Relaxed structures: Au4Zn

Films of Au4Zn with (10-11) faces were cut to different thicknesses. Each has the bulk's composition, and bare surfaces. Indices refer to the conventional cell of the ordered crystal (R-3m). On the cubic axes of the simpler crystal in which Zn and Au aren't told apart, (10-11) is of the type {733}. The in-plane lattice was held at the bulk's, and all atoms relaxed.

The (10-11) surface of Au4Zn (R-3m), 5.0 Å film, relaxed in r2SCAN:
10
Lattice="2.9207 0 0 -1.4604 11.4689 0 0 0 17.4655" pbc="T T F"
Au 0 4.939 6.904
Zn 1.46 0.211 7.046
Au 1.46 9.627 7.408
Au 0 2.236 7.578
Au 1.46 6.945 8.138
Au 1.46 3.971 9.327
Au 0 8.68 9.887
Au 1.46 1.289 10.058
Zn 1.46 10.705 10.42
Au 0 5.978 10.562

The (10-11) surface of Au4Zn (R-3m), 5.0 Å film, relaxed in PBEsol:
10
Lattice="2.8893 0 0 -1.4447 11.3977 0 0 0 17.4655" pbc="T T F"
Au 0 4.942 6.857
Zn 1.445 0.197 7.131
Au 0 2.271 7.506
Au 1.445 9.541 7.568
Au 1.445 6.851 8.224
Au 1.445 3.997 9.241
Au 1.445 1.307 9.898
Au 0 8.578 9.96
Zn 1.445 10.651 10.334
Au 0 5.906 10.608

The (10-11) surface of Au4Zn (R-3m), 7.5 Å film, relaxed in r2SCAN:
15
Lattice="2.9207 0 0 -1.4604 11.4689 0 0 0 19.961" pbc="T T F"
Au 0 5.317 6.804
Zn 1.46 0.535 7.123
Au 0 2.603 7.485
Au 1.46 9.94 7.503
Au 1.46 7.228 8.221
Au 1.46 4.473 9.161
Au 1.46 1.764 10.002
Au 0 8.968 9.959
Zn 1.46 11.1 9.98
Au 0 6.259 10.8
Au 0 3.504 11.74
Au 0 0.792 12.458
Au 1.46 8.129 12.476
Zn 0 10.197 12.838
Au 1.46 5.415 13.157

The (10-11) surface of Au4Zn (R-3m), 7.5 Å film, relaxed in PBEsol:
15
Lattice="2.8893 0 0 -1.4447 11.3977 0 0 0 19.961" pbc="T T F"
Au 0 5.256 6.834
Zn 1.445 0.497 7.193
Au 0 2.578 7.523
Au 1.445 9.822 7.558
Au 1.445 7.142 8.271
Au 1.445 4.44 9.172
Au 1.445 1.768 9.983
Au 0 8.897 9.978
Zn 1.445 11.031 9.98
Au 0 6.226 10.789
Au 0 3.524 11.69
Au 0 0.843 12.403
Au 1.445 8.087 12.438
Zn 0 10.168 12.768
Au 1.445 5.409 13.127
